Relaxed structures: CoRuNi2

The Ru and Co atoms of CoRuNi2 were arranged in different patterns on the sites that they share. All patterns used one cell of 12 atoms with 6 of these sites, and the atoms and the lattice relaxed.

CoRuNi2 (Pmm2), Pmm2 order, spin-polarized, relaxed in PBEsol (VASP):
{"group": "Pmm2", "cell": {"a": 2.541, "b": 7.549, "c": 7.0}, "sites": [["Co", "1b", 0, 0.5, 0.1212], ["Co", "2h", 0.5, 0.3396, 0.8733], ["Ni", "1b", 0, 0.5, 0.6298], ["Ni", "1c", 0.5, 0, 0.3838], ["Ni", "2g", 0, 0.1753, 0.6199], ["Ni", "2h", 0.5, 0.3417, 0.3786], ["Ru", "1c", 0.5, 0, 0.8643], ["Ru", "2g", 0, 0.1703, 0.1286]]}

CoRuNi2 (Pmm2), P4mm order, spin-polarized, relaxed in PBEsol (VASP):
{"group": "Pmm2", "cell": {"a": 2.533, "b": 2.535, "c": 6.934}, "sites": [["Co", "1d", 0.5, 0.5, 0.1312], ["Ni", "1a", 0, 0, 0.3694], ["Ni", "1d", 0.5, 0.5, 0.6139], ["Ru", "1a", 0, 0, 0.8757]]}
